ScZrRu2 (P4/mmm)

The starting structure is a calculated one from the Open Quantum Materials Database.

Method
Our DFT code relaxed the cell in r2SCAN, with our DFT code's soft PAW datasets, plane waves to 500 eV, Gaussian smearing of 0.1 eV. A copy was also relaxed with the hybrid HSE06 (our DFT code).

Computing times, on virtual CPUs of a shared AMD EPYC server
Method | k-points | One run
r2SCAN (our DFT code) | 11×11×6 | 20 s on 1 CPU
OFR2 (VASP) | 11×11×6 | not given
r2SCAN+rVV10 (VASP) | 11×11×6 | not given
HSE06 (our DFT code) | 9×9×5 | 34 s on 2 CPUs
HISS+SOC (our DFT code) | 9×9×5 | 97 s on 8 CPUs
PBEsol+DMFT (w2dynamics) | 16×16×8 | not given
One run is the wall time to compute the 4-atom cell from scratch, at fixed geometry with those k-points, plus any analysis of its bands, orbitals and charges, which differs between methods. DMFT's k-points and times are for primitive cells, which can have fewer atoms, and one run covers its bands and all the iterations of its loop.

The plasma energy is the unscreened one, from the bands' slopes on the Fermi surface, which was sampled on a fine grid of its own, and not on the k-mesh. It is not the plasmon's energy, which is shifted by transitions between bands. Among metals that have been measured, Drude fits to optical data mostly come within 10% of such values for simple and noble metals. They are up to about 40% lower for transition metals and their compounds, and lower still for strongly correlated ones. The mean over directions is a root mean square. The resistivity is only the part that phonons cause in a perfect, ordered crystal, by the Boltzmann equation with harmonic phonons and no thermal expansion. In tests, half of 74 compounds measured 1.1 to 2 times r2SCAN's value, or 1.2 to 2.1 times PBEsol's, in part from their defects. A quarter measured more, carbides often several times as much, and a few about a third less than was computed. The mean over directions is the inverse of the mean conductivity, and is near a polycrystal's value. HSE06 tends to make a metal's bands too wide and its moments too large, so a GGA is often nearer to measurement.

Properties
Property | r2SCAN | HSE06
Formation energy (eV/atom) | −0.719 | −0.869
Volume per atom (Å³) | 16.81 | 16.67
Resistivity from phonons at 300 K (mean over directions), in μΩ cm | 3.7 | n/a
Drude plasma energy (mean over directions), in eV | 5.84 | n/a

It has no band gap in r2SCAN. It has none in HSE06 or HISS+SOC either. Dynamical mean-field theory (PBEsol+DMFT in w2dynamics; U = 4.7 eV and J = 0.62 eV on Ru d) describes the paramagnet at 600 K. Such results depend on U and J. The paramagnet is a Fermi liquid. It has a mass enhancement of 1.1 and no large unscreened d moment.

Stability
At 0 K, r2SCAN finds no imaginary vibration in a supercell of 128 atoms.

Structure
data_ScZrRu2
_symmetry_space_group_name_H-M 'P4/mmm'
_symmetry_Int_Tables_number 123
_cell_length_a 3.231
_cell_length_b 3.231
_cell_length_c 6.442
_cell_angle_alpha 90
_cell_angle_beta 90
_cell_angle_gamma 90
loop_
_atom_site_label
_atom_site_fract_x
_atom_site_fract_y
_atom_site_fract_z
Sc1 0 0 0
Zr1 0 0 0.5
Ru1 0.5 0.5 0.2533